Cr13CoP6 (P3m1)

The starting structure is that of CrRe13B6 (P3m1), with Cr replaced by Co, Re replaced by Cr, and B replaced by P.

VASP relaxed the atoms and the lattice in PBE, with PBE PAW potentials (P, Cr_pv, Co), a 520 eV cutoff, Gaussian smearing of 0.1 eV and 4×4×5 k-points along the computed cell's own vectors. The spins are collinear and spin–orbit coupling is left out, so no moment has an orbital part. An atom's moment is the part within a sphere round it, so the atoms' moments needn't add up to the cell's.

Computing times, on virtual CPUs of a shared Intel Xeon server
Method | k-points | Work | Runs | Total CPU time
PBE (VASP) | 4×4×5 | 1 cell of 20 atoms, relaxed | 5 | 5.3 h
A total includes any relaxation, mostly from another method's geometry, and further runs for band edges, spin states, other properties or references, whose cells and meshes can differ.

The PBE formation energy is against the pure elements, each relaxed by the same method, and has no fitted corrections. In a test on known compounds, such values lay typically 0.05 eV per atom from measured enthalpies, and over 0.18 in one case of ten. It doesn't show whether the crystal is stable against other compounds.

The crystal is trigonal (P3m1). Its 20-atom cell in extended XYZ format, in Å:
20
Lattice="7.2203 0 0 -3.6101 6.253 0 0 0 5.1426" pbc="T T T"
P 1.433 3.342 0.816
P -1.433 3.342 0.816
P 0 5.823 0.816
P 5.786 0.828 3.389
P 1.434 0.828 3.389
P 3.61 4.597 3.389
Cr -1.398 4.976 2.45
Cr 1.398 4.976 2.45
Cr 0 2.554 2.45
Cr -2.226 5.454 5.042
Cr 2.226 5.454 5.042
Cr 0 1.598 5.042
Cr 0 4.169 4.204
Cr 4.976 1.296 1.26
Cr 2.244 1.296 1.26
Cr 3.61 3.662 1.26
Cr 2.254 2.867 3.867
Cr 4.966 2.867 3.867
Cr 3.61 0.519 3.867
Co 0 0 1.768

Spin moments in μB, in the same order of atoms:
PBE: 0.00 0.00 0.00 0.00 0.00 0.00 0.00 0.00 0.00 0.00 0.00 0.00 0.00 0.00 0.00 0.00 0.00 0.00 0.00 0.00

Net spin moment of the 20-atom cell: PBE gives 0.00 μB
Formation energy: PBE gives −0.344 eV/atom
Volume: PBE gives 11.61 Å³ per atom

In PBE the state given has no atom with a moment of 0.1 μB or more, and no gap or one of under 0.1 eV. Its spins started with sizes of 3 μB on Cr and 2.5 μB on Co. The crystal was first relaxed from a start with parallel spins, and two other patterns of signs were then tried at that geometry. Both ended with much the same moments as the first. An order that wasn't tried may lie lower. The relaxation kept the symmetry of the atoms and their starting spins. Any distortions of under 0.02 Å were then averaged out.